Trigonal BaLa2Fe from first principles

BaLa2Fe was built from BaLa2Co (R3m) by replacing Co by Fe.

Method
r2SCAN: meta-GGA DFT (our DFT code), gave the structure
HSE06: hybrid DFT (our DFT code), relaxed for itself
PBEsol: plane-wave DFT (our DFT code), relaxed for itself
MACE-MPA-0: machine-learned potential, relaxed for itself

Computing times, on virtual CPUs of a shared AMD EPYC server
Method | k-points | One run
r2SCAN (our DFT code) | 11×11×11 | 98 s on 2 CPUs
r2SCAN (VASP) | 11×11×11 | not given
PBEsol (our DFT code) | 11×11×11 | 45 s on 2 CPUs
r2SCAN+rVV10 (our DFT code) | 11×11×11 | 96 s on 1 CPU
HISS (our DFT code) | 10×10×10 | 75 s on 12 CPUs
HSE06 (our DFT code) | 10×10×10 | 62 s on 12 CPUs
MACE-MPA-0 | n/a | under 1 s on 1 CPU
PBEsol+DMFT (w2dynamics) | 10×10×10 | not given
One run is the wall time to compute the 4-atom cell from scratch, at fixed geometry with those k-points, plus any analysis of its bands, orbitals and charges, which differs between methods. DMFT's k-points and times are for primitive cells, which can have fewer atoms, and one run covers its bands and all the iterations of its loop.

A machine-learned potential finds that this structure, once disturbed, distorts and gains at least 15 meV per atom. The properties listed below are for a state with no moment on Fe. HSE06 tends to make a metal's bands too wide and its moments too large, so a GGA is often nearer to measurement. The density of states is a broadened average over interpolated bands, and can be 20% or more from the value at the Fermi level itself.

Structure
data_BaLa2Fe
_symmetry_space_group_name_H-M 'R3m'
_symmetry_Int_Tables_number 160
_cell_length_a 4.157
_cell_length_b 4.157
_cell_length_c 29.007
_cell_angle_alpha 90
_cell_angle_beta 90
_cell_angle_gamma 120
loop_
_atom_site_label
_atom_site_fract_x
_atom_site_fract_y
_atom_site_fract_z
Fe1 0 0 0.1622
Ba1 0 0 0.0016
La1 0 0 0.7841
La2 0 0 0.5457

Stability
At 0 K, MACE-MPA-0 finds it unstable, with imaginary vibration at the zone centre (down to 32i cm⁻¹). In r2SCAN it is unstable against its elements.

Properties
Property | r2SCAN | HSE06 | PBEsol | MACE-MPA-0
Formation energy (eV/atom) | 0.353 | 0.560 | 0.160 | 0.147
Volume per atom (Å³) | 36.18 | 36.91 | 33.49 | 36.49
Density of states within 0.4 eV of E_F (states/eV per atom) | 1.24 | 0.87 | 1.19 | n/a

It has no band gap in r2SCAN. It has none in HISS or HSE06 either. Dynamical mean-field theory (PBEsol+DMFT in w2dynamics; U = 6.6 eV and J = 0.82 eV on Fe d; no 4f states) describes the paramagnet at 600 K. Such results depend on U and J. The paramagnet is a Fermi liquid. It has a mass enhancement of 1.3 and no large unscreened d moment.